Relaxed structures: KBr

In KBr, every K atom was replaced by Na or Rb. Each began in the structure of KBr, and the atoms and the lattice relaxed within its symmetry.

RbBr (Fm-3m), held on the lattice of KBr, relaxed in PBEsol (Quantum ESPRESSO):
{"group": "Fm-3m", "cell": {"a": 6.527}, "sites": [["Br", "4b", 0, 0, 0.5], ["Rb", "4a", 0, 0, 0]]}
